Tetragonal CuAu2InSb2 from first principles

This crystal was derived from AgAu2InSb2 (P-4m2; itself made from AuIn2 by substitution) by replacing Ag by Cu.

How was it computed?
r2SCAN: meta-GGA DFT (our DFT code), gave the structure
PBEsol: plane-wave DFT (our DFT code), relaxed for itself

Computing times, on virtual CPUs of a shared AMD EPYC server
Method | k-points | One run
r2SCAN (our DFT code) | 8×8×6 | 2 min on 1 CPU
PBEsol (our DFT code) | 8×8×6 | 70 s on 1 CPU
TPSS (VASP) | 8×8×6 | not given
r2SCAN-L (VASP) | 8×8×6 | not given
HSE06 (our DFT code) | 7×7×5 | 2.2 min on 4 CPUs
One run is the wall time to compute the 6-atom cell from scratch, at fixed geometry with those k-points, plus any analysis of its bands, orbitals and charges, which differs between methods.

A machine-learned potential finds that this structure, once disturbed, distorts and gains at least 9 meV per atom. The plasma energy is the unscreened one, from the bands' slopes on the Fermi surface, which was sampled on a fine grid of its own, and not on the k-mesh. It is not the plasmon's energy, which is shifted by transitions between bands. Among metals that have been measured, Drude fits to optical data mostly come within 10% of such values for simple and noble metals. They are up to about 40% lower for transition metals and their compounds, and lower still for strongly correlated ones. The mean over directions is a root mean square. Spin-orbit coupling can matter with Au: in tests on metals with 5d elements, it lowered the plasma energy by 5% typically and 17% at most. The product ρλ of resistivity and mean free path follows from the Fermi surface alone, which was sampled on a fine grid of its own, and not on the k-mesh. It assumes one mean free path λ for all electrons, and gives neither ρ nor λ by itself. The smaller it is, the less resistivity a thin film's or wire's surfaces add. As a guide to real films it is rough: among metals that have been measured, fits to resistivity against thickness match it for some, and are larger for most, at times tenfold. The mean over directions is a harmonic one. Spin-orbit coupling can matter with Au: in tests on W and Pt, it raised ρλ by 10 to 25%.

What does the calculation predict?
Method | Formation energy (eV/atom) | Volume per atom (Å³) | Drude plasma energy (mean over directions), in eV | Resistivity times mean free path, ρλ (mean over directions), in 10⁻¹⁶ Ω m²
r2SCAN | 0.017 | 22.77 | 4.45 | 20.6
PBEsol | 0.022 | 22.30 | 4.63 | 17.9

It has no band gap in r2SCAN. It has none in HSE06 either.

What is known of its stability?
At 0 K, PBEsol finds a vibration that is very soft or unstable.

Where are the atoms?
The crystal is tetragonal (P-4m2). Its primitive cell in POSCAR format:
CuAu2InSb2
1.0
4.5683 0 0
0 4.5683 0
0 0 6.5467
Cu In Sb Au
1 1 2 2
Direct
0.5 0.5 0
0 0 0.5
0.5 0.5 0.5
0 0 0
0.5 0 0.7645
0 0.5 0.2355